Relaxed structures: YTaO4

In YTaO4, one Y atom in 4 was replaced by Sr, Ba or Lu. All runs used one cell of 24 atoms, in which the atoms and the lattice relaxed.

Sr substituting for Y in YTaO4 (C2/c), 1 in 4, spin-polarized, relaxed in r2SCAN:
24
Lattice="0.2215 -5.5269 3.8702 0.2215 5.5269 3.8702 -7.1015 0 -0.0283" pbc="T T T"
O -2.478 -0.375 0.803
Ta -4.383 1.136 0.95
O -6.288 -0.375 1.097
O -1.082 3.218 2.519
O -4.221 0.27 2.641
O -4.639 -2.28 2.7
Y -2.482 -1.442 2.9
Ta -6.08 -1.119 2.882
Y -6.063 4.085 2.87
O -0.827 0.369 3.036
O -3.905 3.247 3.07
O -0.361 -2.309 3.279
O -6.398 2.375 4.418
O -2.729 -3.241 4.466
O -5.976 -0.346 4.646
Y -0.611 -4.095 4.834
Ta -0.611 1.106 4.834
Sr -4.162 1.467 4.82
O -2.347 -0.346 4.994
O -5.594 -3.241 5.174
O -1.925 2.375 5.222
O -0.394 0.369 6.633
Ta -2.243 -1.119 6.758
O -4.102 0.27 6.999

Sr substituting for Y in YTaO4 (C2/c), 1 in 4, spin-polarized, relaxed in PBEsol (doubtful):
24
Lattice="0.2226 -5.4949 3.8591 0.2226 5.4949 3.8591 -7.0465 0 -0.0335" pbc="T T T"
O -2.473 -0.356 0.814
Ta -4.348 1.118 0.944
O -6.223 -0.356 1.074
O -1.067 3.19 2.512
O -4.194 0.262 2.649
O -4.6 -2.282 2.683
Y -2.465 -1.441 2.889
Ta -6.025 -1.102 2.864
Y -6.009 4.054 2.857
O -0.807 0.36 3.015
O -3.875 3.213 3.063
O -0.361 -2.305 3.268
O -2.703 -3.21 4.448
O -6.337 2.37 4.396
O -5.93 -0.345 4.642
Y -0.603 -4.062 4.82
Ta -0.603 1.099 4.82
Sr -4.126 1.457 4.803
O -2.321 -0.345 4.964
O -5.548 -3.21 5.158
O -1.915 2.37 5.21
O -0.398 0.36 6.624
Ta -2.226 -1.102 6.741
O -4.057 0.262 6.957

Ba substituting for Y in YTaO4 (C2/c), 1 in 4, spin-polarized, relaxed in r2SCAN:
24
Lattice="0.2463 -5.6338 3.9382 0.2463 5.6338 3.9382 -7.0611 0 -0.077" pbc="T T T"
O -2.44 -0.447 0.818
Ta -4.352 1.158 0.936
O -6.263 -0.447 1.055
O -1.088 3.327 2.534
O -4.202 0.279 2.624
O -4.564 -2.264 2.759
Ta -6.003 -1.114 2.845
Y -2.413 -1.462 2.945
Y -6.044 4.172 2.866
O -0.812 0.366 3.057
O -3.893 3.37 3.053
O -0.308 -2.307 3.354
O -6.503 2.431 4.449
O -2.669 -3.344 4.495
O -5.969 -0.331 4.673
Y -0.575 -4.154 4.913
Ta -0.575 0.923 4.913
Ba -4.105 1.559 4.875
O -2.241 -0.331 5.076
O -5.542 -3.344 5.254
O -1.708 2.431 5.3
O -0.338 0.366 6.769
Ta -2.207 -1.114 6.904
O -4.009 0.279 7.126

Ba substituting for Y in YTaO4 (C2/c), 1 in 4, spin-polarized, relaxed in PBEsol:
24
Lattice="0.2364 -5.5577 3.8996 0.2364 5.5577 3.8996 -7.0829 0 -0.0571" pbc="T T T"
O -2.449 -0.409 0.817
Ta -4.368 1.159 0.939
O -6.287 -0.409 1.061
O -1.079 3.239 2.526
O -4.215 0.257 2.612
O -4.6 -2.245 2.783
Y -2.436 -1.455 2.922
Ta -6.063 -1.103 2.864
Y -6.063 4.103 2.856
O -0.816 0.364 3.034
O -3.899 3.312 2.995
O -0.337 -2.319 3.31
O -6.433 2.397 4.381
O -2.682 -3.279 4.467
O -6.004 -0.346 4.661
Ba -4.131 1.524 4.839
Y -0.59 -4.121 4.867
Ta -0.59 1.038 4.867
O -2.259 -0.346 5.016
O -5.581 -3.279 5.21
O -1.83 2.397 5.297
O -0.364 0.364 6.7
Ta -2.2 -1.103 6.813
O -4.048 0.257 7.066

Lu substituting for Y in YTaO4 (C2/c), 1 in 4, relaxed in r2SCAN:
24
Lattice="0.1951 -5.466 3.8258 0.1951 5.466 3.8258 -6.9732 0 0.0125" pbc="T T T"
O -2.502 -0.338 0.815
Ta -4.309 1.116 0.964
O -6.117 -0.338 1.113
O -4.562 -2.303 2.512
O -1.074 3.166 2.54
O -4.135 0.36 2.748
Y -2.475 -1.436 2.874
Ta -5.949 -1.118 2.884
Y -5.949 4.03 2.881
O -0.794 0.336 3.019
O -0.377 -2.3 3.202
O -3.862 3.163 3.242
O -2.722 -3.162 4.454
O -6.186 2.281 4.459
O -5.762 -0.343 4.65
Y -0.628 -4.028 4.784
Ta -0.628 1.121 4.784
Lu -4.114 1.438 4.79
O -2.467 -0.343 4.93
O -5.506 -3.162 5.126
O -2.042 2.281 5.121
O -0.462 0.336 6.548
Ta -2.28 -1.118 6.696
O -4.093 0.36 6.832

Lu substituting for Y in YTaO4 (C2/c), 1 in 4, relaxed in PBEsol:
24
Lattice="0.1935 -5.4354 3.82 0.1935 5.4354 3.82 -6.9243 0 0.0128" pbc="T T T"
O -2.493 -0.329 0.828
Ta -4.279 1.097 0.963
O -6.065 -0.329 1.098
O -4.529 -2.299 2.507
O -1.064 3.138 2.534
O -4.118 0.349 2.757
Y -2.457 -1.433 2.869
Ta -5.909 -1.099 2.88
Y -5.908 4.002 2.877
O -0.779 0.327 3
O -0.377 -2.297 3.2
O -3.836 3.137 3.239
O -2.701 -3.135 4.445
O -6.143 2.279 4.45
O -5.735 -0.334 4.657
Y -0.624 -4.001 4.777
Ta -0.624 1.102 4.777
Lu -4.086 1.435 4.783
O -2.437 -0.334 4.909
O -5.47 -3.135 5.121
O -2.029 2.279 5.116
O -0.468 0.327 6.553
Ta -2.263 -1.099 6.686
O -4.054 0.349 6.809
